Monoclinic Sr2GeAs2 from first principles

Sr2GeAs2 was modelled from Ba2GeAs2 (P21/c) by replacing Ba by Sr.

We optimised the atoms and lattice with plane-wave r2SCAN in VASP, keeping the symmetry. We then ran the hybrid HSE06 (VASP) on the result. For comparison we relaxed it with PBEsol (VASP) and the machine-learned potential PET-OMAD-S.

Computing times, on virtual CPUs of a shared Intel Xeon server
Method | k-points | One run
r2SCAN (VASP) | 3×2×3 | 2.7 min on 12 CPUs
PBEsol (VASP) | 3×2×3 | 3.2 min on 8 CPUs
mBEEF (VASP) | 3×2×3 | 7.7 min on 6 CPUs
HSE06 (VASP) | 2×1×2 | 3.1 min on 16 CPUs
HSEsol (VASP) | 2×1×2 | 4.8 min on 16 CPUs
PET-OMAD-S | n/a | under 1 s on 1 CPU
One run is the wall time to compute the 20-atom cell from scratch, at fixed geometry with those k-points, plus any analysis of its bands, orbitals and charges, which differs between methods.

Optical values are for the mean permittivity over polarisations, from direct transitions, broadened by 0.1 eV or more, and lack excitons, local fields and phonons. They have a k-mesh of their own (4×4×4), which can leave them a few per cent off. For HSE06 they come from the transitions of r2SCAN, all moved by the difference between the direct gaps, which can jump by a few tenths of an eV where that gap changes its k-point or its bands. The onset of absorption is not the band gap. In tests on known crystals, it was typically 23% too low in PBEsol and 8% too low in r2SCAN, but 9% too high with the hybrid HSE06.

data_Sr2GeAs2
_symmetry_space_group_name_H-M 'P21/c'
_symmetry_Int_Tables_number 14
_cell_length_a 8.446
_cell_length_b 9.294
_cell_length_c 7.402
_cell_angle_alpha 90
_cell_angle_beta 105.71
_cell_angle_gamma 90
loop_
_atom_site_label
_atom_site_fract_x
_atom_site_fract_y
_atom_site_fract_z
Ge1 0.358 0.4623 0.4794
As1 0.2312 0.8943 0.1713
As2 0.2431 0.391 0.1608
Sr1 0.0004 0.1356 0.2536
Sr2 0.5236 0.1642 0.3957

Property | Method and value
Band gap (eV) | r2SCAN gives 0.72, HSE06 gives 0.96, PBEsol gives 0.52
Formation energy (eV/atom) | r2SCAN gives −1.043, PBEsol gives −0.877, PET-OMAD-S gives −0.874
Volume per atom (Å³) | r2SCAN gives 27.97, PBEsol gives 26.96, PET-OMAD-S gives 26.85
Onset of strong absorption (10 per μm), in eV | r2SCAN gives 1.43, HSE06 gives 1.63, PBEsol gives 1.25
Reflectance at 589 nm (%) | r2SCAN gives 36.6, HSE06 gives 35.2, PBEsol gives 43.3
Refractive index at 589 nm | r2SCAN gives 3.68, HSE06 gives 3.54, PBEsol gives 3.84

In r2SCAN the gap is indirect; the valence edge is mainly As p and Ge p; the conduction edge is mainly Ge p and As p.

At 0 K, PET-OMAD-S finds no imaginary vibration in a supercell of 80 atoms.